Relaxed structures: VNiGe

In VNiGe, one V atom in 12 was replaced by Cr, Nb or Ta. All runs used one cell of 36 atoms, in which the atoms and the lattice relaxed.

VNiGe (P63mc), spin-polarized, relaxed in PBEsol:
{"group": "P6_3mc", "cell": {"a": 4.028, "c": 5.305}, "sites": [["Ge", "2b", "1/3", "2/3", 0.2544], ["Ni", "2b", "1/3", "2/3", 0.7232], ["V", "2a", 0, 0, 0.4994]]}

Cr substituting for V in VNiGe (P63mc), 1 in 12, spin-polarized, relaxed in PBEsol (doubtful):
{"group": "P31m", "cell": {"a": 7.005, "c": 10.499}, "sites": [["Cr", "1a", 0, 0, 0.0033], ["Ge", "3c", 0, 0.3332, 0.376], ["Ge", "3c", 0, 0.3344, 0.8767], ["Ge", "3c", 0, 0.6649, 0.1262], ["Ge", "3c", 0, 0.6668, 0.6262], ["Ni", "3c", 0, 0.3311, 0.1312], ["Ni", "3c", 0, 0.334, 0.6336], ["Ni", "3c", 0, 0.6659, 0.3823], ["Ni", "3c", 0, 0.6682, 0.8837], ["V", "1a", 0, 0, 0.2529], ["V", "1a", 0, 0, 0.5024], ["V", "1a", 0, 0, 0.7519], ["V", "2b", "1/3", "2/3", 0.0025], ["V", "2b", "1/3", "2/3", 0.2519], ["V", "2b", "1/3", "2/3", 0.5026], ["V", "2b", "1/3", "2/3", 0.7529]]}
